Crystal record: La2Ni3Ge (P-6m2)

The starting structure is a calculated one, made by putting other elements into a structure from the Materials Project or the Crystallography Open Database and relaxing it with the learned potential PET-OMat.

We optimised the atoms and lattice with plane-wave r2SCAN in our DFT code, keeping the symmetry. We then ran the hybrid HSE06 (our DFT code) on the result. For comparison we relaxed it with PBEsol (our DFT code) and the machine-learned potential PET-OMat-S.

Computing times, on virtual CPUs of a shared Intel Xeon server
Method | k-points | One run
r2SCAN (our DFT code) | 10×10×5 | 97 s on 1 CPU
r2SCAN (VASP) | 10×10×5 | not given
PBEsol (our DFT code) | 10×10×5 | 68 s on 1 CPU
r2SCAN+rVV10 (our DFT code) | 10×10×5 | 59 s on 1 CPU
HSE06 (our DFT code) | 10×10×5 | 99 s on 8 CPUs
HISS (our DFT code) | 10×10×5 | 1.7 min on 8 CPUs
PET-OMat-S | n/a | under 1 s on 1 CPU
One run is the wall time to compute the 6-atom cell from scratch, at fixed geometry with those k-points, plus any analysis of its bands, orbitals and charges, which differs between methods.

The properties listed below are for a state with no moment on Ni. HSE06 tends to make a metal's bands too wide and its moments too large, so a GGA is often nearer to measurement. The density of states is a broadened average over interpolated bands, and can be 20% or more from the value at the Fermi level itself.

{"space_group": "P-6m2 (No. 187)", "abc_angstrom": [4.116, 4.116, 8.217], "angles": [90, 90, 120], "sites": [["Ni", "1c", 0.3333, 0.6667, 0], ["Ni", "1d", 0.3333, 0.6667, 0.5], ["Ni", "1e", 0.6667, 0.3333, 0], ["Ge", "1f", 0.6667, 0.3333, 0.5], ["La", "2g", 0, 0, 0.2435]]}

At 0 K, PBEsol finds no imaginary vibration at the zone centre.

Property | r2SCAN | HSE06 | PBEsol | PET-OMat-S
Formation energy (eV/atom) | −0.499 | n/a | −0.493 | −0.524
Volume per atom (Å³) | 20.09 | n/a | 19.41 | 20.18
Bulk modulus (GPa) | n/a | n/a | 97 | 88
Density of states at E_F (states/eV per atom) | 0.65 | 0.43 | 0.68 | n/a
Shear modulus (GPa) | n/a | n/a | 29 | 28
Debye temperature from elasticity (K) | n/a | n/a | 243 | 244
Highest phonon at Γ (cm⁻¹) | n/a | n/a | 250 | 241

It has no band gap in r2SCAN. It has none in HSE06 or HISS either.